Crystal record: Ca2LuPd7P3 (I-4m2)

Ca2LuPd7P3 was modelled from Ca2ScPt7P3 (I-4m2) by replacing Sc by Lu, then replacing Pt by Pd.

The geometry is from PBEsol (420 eV cutoff) under symmetry constraints. Values from the hybrid HSE06, the machine-learned potential MACE-MPA-0 and r2SCAN follow a separate relaxation.

Computing times, on virtual CPUs of a shared AMD EPYC server
Method | k-points | One run
PBEsol | 7×7×7 | 92 s on 1 CPU
r2SCAN | 7×7×7 | 94 s on 1 CPU
HSE06 | 7×7×7 | 74 s on 16 CPUs
MACE-MPA-0 | n/a | under 1 s on 1 CPU
PBEsol+DMFT (w2dynamics) | 8×8×8 | not given
One run is the wall time to compute the 13-atom cell from scratch, at fixed geometry with those k-points, plus any analysis of its bands, orbitals and charges, which differs between methods. DMFT's k-points and times are for primitive cells, which can have fewer atoms, and one run covers its bands and all the iterations of its loop.

The formation energy's elemental references include orthorhombic P. HSE06 tends to make a metal's bands too wide and its moments too large, so a GGA is often nearer to measurement. The density of states is a broadened average over interpolated bands, and can be 20% or more from the value at the Fermi level itself.

The crystal is tetragonal (I-4m2). Its primitive cell in extended XYZ format, in Å:
13
Lattice="0 -4.07 0 -4.07 0 0 2.035 -2.035 -13.3414" pbc="T T T"
P 0 -2.035 -6.671
P -2.035 -2.035 -3.294
P 0 -4.07 -10.048
Ca -2.035 -2.035 -8.884
Ca 0 -4.07 -4.458
Lu 0 0 0
Pd -2.035 -2.035 0
Pd -2.035 -2.035 -5.611
Pd 0 -4.07 -7.73
Pd 0 -2.035 -11.334
Pd 0 -2.035 -2.007
Pd -2.035 -4.07 -11.308
Pd -2.035 -4.07 -2.034

At 0 K, PBEsol finds no imaginary vibration at the zone centre.

Property | PBEsol | HSE06 | MACE-MPA-0 | r2SCAN
Formation energy (eV/atom) | −0.973 | −1.085 | −0.944 | −1.004
Volume per atom (Å³) | 17.00 | 17.43 | 17.77 | 17.41
Bulk modulus (GPa) | 132 | n/a | 102 | 126
Density of states within 0.4 eV of E_F (states/eV per atom) | 0.36 | 0.28 | n/a | 0.34
Shear modulus (GPa) | 47 | n/a | 32 | 46
Debye temperature from elasticity (K) | 311 | n/a | 259 | 309
Highest phonon at Γ (cm⁻¹) | 383 | n/a | 296 | 367

It has no band gap in PBEsol. It has none in HSE06 either. Dynamical mean-field theory (PBEsol+DMFT in w2dynamics; U = 5.1 eV and J = 0.7 eV on Pd d; a static U of 2 eV on P p; no 4f states) describes the paramagnet at 600 K. Such results depend on U and J, and some true Mott insulators stay metals. The paramagnet is a Fermi liquid. It has a mass enhancement of 1.0 and no large unscreened d moment.